Relaxed structures: Ge4SSe3

In Ge4SSe3, every Ge atom was replaced by Cd, Sn or Pb. Each began in the structure of Ge4SSe3, and the atoms and the lattice relaxed within its symmetry.

Sn4SSe3 (Pmmm), held on the lattice of Ge4SSe3, relaxed in PBEsol:
{"group": "Pmmm", "cell": {"a": 3.894, "b": 5.511, "c": 7.788}, "sites": [["S", "1e", 0, 0.5, 0], ["Se", "1g", 0, 0.5, 0.5], ["Se", "2s", 0.5, 0, 0.25], ["Sn", "1a", 0, 0, 0], ["Sn", "1c", 0, 0, 0.5], ["Sn", "2t", 0.5, 0.5, 0.2408]]}
